Relaxed structures: Cd2SiGeAs4

One point defect at a time was put into Cd2SiGeAs4: Ge vacancy; Si vacancy; As-on-Cd antisite (site 1 of 2). The perfect cell has 32 atoms. Its lattice was held, and the atoms relaxed.

A neutral Ge vacancy in Cd2SiGeAs4 (I-4), 32-atom cell, relaxed in r2SCAN (VASP):
{"group": "I-4", "cell": {"a": 8.419, "c": 22.253}, "sites": [["As", "8g", 0.0067, 0.7637, 0.5612], ["As", "8g", 0.0202, 0.3421, 0.8106], ["As", "8g", 0.0227, 0.2642, 0.3148], ["As", "8g", 0.0286, 0.7692, 0.0682], ["Cd", "4e", 0, 0, 0.2527], ["Cd", "4f", 0, 0.5, 0.0051], ["Cd", "8g", 0.2334, 0.7544, 0.8709], ["Ge", "2a", 0, 0, 0], ["Ge", "2b", 0, 0, 0.5], ["Ge", "2c", 0, 0.5, 0.25], ["Si", "8g", 0.2284, 0.736, 0.6247]]}

A neutral Ge vacancy in Cd2SiGeAs4 (I-4), 32-atom cell, relaxed in PBEsol (VASP):
{"group": "I-4", "cell": {"a": 8.369, "c": 22.309}, "sites": [["As", "8g", 0.0048, 0.7614, 0.5624], ["As", "8g", 0.0188, 0.2604, 0.3136], ["As", "8g", 0.0205, 0.3388, 0.807], ["As", "8g", 0.0269, 0.7665, 0.0684], ["Cd", "4e", 0, 0, 0.2471], ["Cd", "4f", 0, 0.5, 0.0045], ["Cd", "8g", 0.2312, 0.7558, 0.8693], ["Ge", "2a", 0, 0, 0], ["Ge", "2b", 0, 0, 0.5], ["Ge", "2c", 0, 0.5, 0.25], ["Si", "8g", 0.2297, 0.7373, 0.6265]]}

A neutral Si vacancy in Cd2SiGeAs4 (I-4), 32-atom cell, relaxed in r2SCAN (VASP):
{"group": "I-4", "cell": {"a": 8.419, "c": 22.253}, "sites": [["As", "8g", 0.0047, 0.7296, 0.3092], ["As", "8g", 0.0138, 0.1551, 0.5579], ["As", "8g", 0.0172, 0.2282, 0.0624], ["As", "8g", 0.0183, 0.7267, 0.8141], ["Cd", "4e", 0, 0, 0.2466], ["Cd", "4f", 0, 0.5, 0.0052], ["Cd", "8g", 0.2344, 0.7485, 0.6215], ["Ge", "8g", 0.2337, 0.7657, 0.3747], ["Si", "2a", 0, 0, 0], ["Si", "2c", 0, 0.5, 0.25], ["Si", "2d", 0, 0.5, 0.75]]}

A neutral Si vacancy in Cd2SiGeAs4 (I-4), 32-atom cell, relaxed in PBEsol (VASP):
{"group": "I-4", "cell": {"a": 8.369, "c": 22.309}, "sites": [["As", "8g", 0.003, 0.732, 0.3099], ["As", "8g", 0.0129, 0.1571, 0.5548], ["As", "8g", 0.0144, 0.2305, 0.0621], ["As", "8g", 0.0165, 0.7289, 0.8145], ["Cd", "4e", 0, 0, 0.2468], ["Cd", "4f", 0, 0.5, 0.0023], ["Cd", "8g", 0.2324, 0.748, 0.6205], ["Ge", "8g", 0.2337, 0.2344, 0.6239], ["Si", "2a", 0, 0, 0], ["Si", "2c", 0, 0.5, 0.25], ["Si", "2d", 0, 0.5, 0.75]]}

A neutral As-on-Cd antisite (site 1 of 2) in Cd2SiGeAs4 (I-4), 32-atom cell, relaxed in r2SCAN (VASP):
{"group": "I-4", "cell": {"a": 8.419, "c": 22.253}, "sites": [["As", "2d", 0, 0.5, 0.75], ["As", "8g", 0.0202, 0.7639, 0.3145], ["As", "8g", 0.0203, 0.2605, 0.0658], ["As", "8g", 0.0206, 0.2655, 0.563], ["As", "8g", 0.0207, 0.763, 0.8115], ["Cd", "2a", 0, 0, 0], ["Cd", "2b", 0, 0, 0.5], ["Cd", "2c", 0, 0.5, 0.25], ["Cd", "8g", 0.2466, 0.7485, 0.6254], ["Ge", "4e", 0, 0, 0.2515], ["Ge", "4f", 0, 0.5, 0.0021], ["Si", "8g", 0.2476, 0.2505, 0.6252]]}

A neutral As-on-Cd antisite (site 1 of 2) in Cd2SiGeAs4 (I-4), 32-atom cell, relaxed in PBEsol (VASP):
{"group": "I-4", "cell": {"a": 8.369, "c": 22.309}, "sites": [["As", "2d", 0, 0.5, 0.75], ["As", "8g", 0.0181, 0.7625, 0.8121], ["As", "8g", 0.0185, 0.2587, 0.0658], ["As", "8g", 0.0186, 0.7618, 0.3145], ["As", "8g", 0.0193, 0.2641, 0.5629], ["Cd", "2a", 0, 0, 0], ["Cd", "2b", 0, 0, 0.5], ["Cd", "2c", 0, 0.5, 0.25], ["Cd", "8g", 0.2462, 0.7495, 0.625], ["Ge", "4e", 0, 0, 0.2517], ["Ge", "4f", 0, 0.5, 0.0023], ["Si", "8g", 0.2477, 0.2506, 0.6252]]}
